Crystal record: Fe2CoPt (Pmmm)

This crystal was derived from Fe2CoCu (Pmmm; itself made from NiFe by substitution) by replacing Cu by Pt.

Method
The geometry is from PBEsol (VASP, 500 eV cutoff) under symmetry constraints. Values from the machine-learned potential PET-OMat-S follow a separate relaxation.

Computing times, on virtual CPUs of a shared server
Method | k-points | One run
PBEsol (VASP) | 14×10×7 | 2.6 min on 2 CPUs
PET-OMat-S | n/a | under 1 s on 1 CPU
One run is the wall time to compute the 4-atom cell from scratch, at fixed geometry with those k-points, plus any analysis of its bands, orbitals and charges, which differs between methods.

The density of states is a broadened average over interpolated bands, and can be 20% or more from the value at the Fermi level itself. The Fermi velocity is from interpolated bands, which at times puts it 10 to 20% too low. Bulk Fe2CoPt was computed with parallel spins. At its relaxed geometry under PBEsol, the lower of two antiparallel starts ends within 15 meV per magnetic atom, so the true order is left open.

Structure
The crystal is orthorhombic (Pmmm). Its primitive cell in extended XYZ format, in Å:
4
Lattice="2.6283 0 0 0 3.5392 0 0 0 5.2279" pbc="T T T"
Fe 0 0 4.014
Fe 0 0 1.213
Co 1.314 1.77 0
Pt 1.314 1.77 2.614

Properties
Property | PBEsol | PET-OMat-S
Formation energy (eV/atom) | −0.059 | −0.096
Spin moment per atom (μB) | 1.80 | n/a
Volume per atom (Å³) | 12.16 | 12.75
Bulk modulus (GPa) | n/a | 185
Density of states at E_F (states/eV per atom) | 1.03 | n/a
Mean Fermi velocity (10⁵ m/s) | 3.1 | n/a

It has no band gap in PBEsol, and the states at the Fermi level are mainly Fe d and Co d.

Stability
At 0 K, PET-OMat-S finds it unstable, with imaginary vibration in a supercell of 64 atoms (down to 60i cm⁻¹).